Relaxed structures: CsCaCO3F

In CsCaCO3F, one C atom in 6 (site 2 of 2) was replaced by B or Ge. All runs used one cell of 42 atoms, in which the atoms and the lattice relaxed.

CsCaCO3F (P-62m), relaxed in r2SCAN (VASP):
{"group": "P-62m", "cell": {"a": 9.3, "c": 4.558}, "sites": [["C", "1b", 0, 0, 0.5], ["C", "2d", "1/3", "2/3", 0.5], ["Ca", "3g", 0, 0.6133, 0.5], ["Cs", "3f", 0, 0.279, 0], ["F", "3f", 0, 0.6156, 0], ["O", "3g", 0, 0.8612, 0.5], ["O", "6k", 0.2066, 0.5179, 0.5]]}

CsCaCO3F (P-62m), relaxed in PBEsol (Quantum ESPRESSO):
{"group": "P-62m", "cell": {"a": 9.242, "c": 4.508}, "sites": [["C", "1b", 0, 0, 0.5], ["C", "2d", "1/3", "2/3", 0.5], ["Ca", "3g", 0, 0.6134, 0.5], ["Cs", "3f", 0, 0.2796, 0], ["F", "3f", 0, 0.616, 0], ["O", "3g", 0, 0.8603, 0.5], ["O", "6k", 0.2056, 0.517, 0.5]]}

B substituting for C (site 2 of 2) in CsCaCO3F (P-62m), 1 in 6, spin-polarized, relaxed in r2SCAN (VASP):
{"group": "P-6", "cell": {"a": 9.317, "c": 9.124}, "sites": [["B", "1a", 0, 0, 0], ["C", "1b", 0, 0, 0.5], ["C", "1c", "1/3", "2/3", 0], ["C", "1d", "1/3", "2/3", 0.5], ["C", "1e", "2/3", "1/3", 0], ["C", "1f", "2/3", "1/3", 0.5], ["Ca", "3j", 0.0554, 0.7219, 0], ["Ca", "3k", 0.0533, 0.7196, 0.5], ["Cs", "6l", 0.3856, 0.0526, 0.2505], ["F", "6l", 0.0506, 0.714, 0.2503], ["O", "3j", 0.1556, 0.0202, 0], ["O", "3j", 0.1842, 0.5412, 0], ["O", "3j", 0.5278, 0.3319, 0], ["O", "3k", 0.1484, 0.0218, 0.5], ["O", "3k", 0.185, 0.5398, 0.5], ["O", "3k", 0.5279, 0.3328, 0.5]]}

B substituting for C (site 2 of 2) in CsCaCO3F (P-62m), 1 in 6, spin-polarized, relaxed in PBEsol (Quantum ESPRESSO):
{"group": "P-6", "cell": {"a": 9.247, "c": 9.041}, "sites": [["B", "1a", 0, 0, 0], ["C", "1b", 0, 0, 0.5], ["C", "1c", "1/3", "2/3", 0], ["C", "1d", "1/3", "2/3", 0.5], ["C", "1e", "2/3", "1/3", 0], ["C", "1f", "2/3", "1/3", 0.5], ["Ca", "3j", 0.0554, 0.7273, 0], ["Ca", "3k", 0.0539, 0.7202, 0.5], ["Cs", "6l", 0.3833, 0.0503, 0.2486], ["F", "6l", 0.0501, 0.7137, 0.251], ["O", "3j", 0.1587, 0.0224, 0], ["O", "3j", 0.1825, 0.5413, 0], ["O", "3j", 0.5269, 0.3318, 0], ["O", "3k", 0.1495, 0.0218, 0.5], ["O", "3k", 0.1839, 0.5389, 0.5], ["O", "3k", 0.5268, 0.3321, 0.5]]}

Ge substituting for C (site 2 of 2) in CsCaCO3F (P-62m), 1 in 6, relaxed in r2SCAN (VASP):
{"group": "P-6", "cell": {"a": 9.454, "c": 9.08}, "sites": [["C", "1b", 0, 0, 0.5], ["C", "1c", "1/3", "2/3", 0], ["C", "1d", "1/3", "2/3", 0.5], ["C", "1e", "2/3", "1/3", 0], ["C", "1f", "2/3", "1/3", 0.5], ["Ca", "3j", 0.0558, 0.706, 0], ["Ca", "3k", 0.0518, 0.7189, 0.5], ["Cs", "6l", 0.3917, 0.0553, 0.2538], ["F", "6l", 0.047, 0.7145, 0.2501], ["Ge", "1a", 0, 0, 0], ["O", "3j", 0.18, 0.0036, 0], ["O", "3j", 0.1875, 0.5415, 0], ["O", "3j", 0.534, 0.3411, 0], ["O", "3k", 0.146, 0.0202, 0.5], ["O", "3k", 0.1873, 0.5411, 0.5], ["O", "3k", 0.5286, 0.331, 0.5]]}

Ge substituting for C (site 2 of 2) in CsCaCO3F (P-62m), 1 in 6, relaxed in PBEsol (Quantum ESPRESSO):
{"group": "P-6", "cell": {"a": 9.412, "c": 8.969}, "sites": [["C", "1b", 0, 0, 0.5], ["C", "1c", "1/3", "2/3", 0], ["C", "1d", "1/3", "2/3", 0.5], ["C", "1e", "2/3", "1/3", 0], ["C", "1f", "2/3", "1/3", 0.5], ["Ca", "3j", 0.0565, 0.7041, 0], ["Ca", "3k", 0.0515, 0.7181, 0.5], ["Cs", "6l", 0.3906, 0.0553, 0.2538], ["F", "6l", 0.0452, 0.7118, 0.2503], ["Ge", "1a", 0, 0, 0], ["O", "3j", 0.0032, 0.1811, 0], ["O", "3j", 0.187, 0.5408, 0], ["O", "3j", 0.5335, 0.3413, 0], ["O", "3k", 0.1463, 0.0193, 0.5], ["O", "3k", 0.1869, 0.54, 0.5], ["O", "3k", 0.528, 0.3311, 0.5]]}
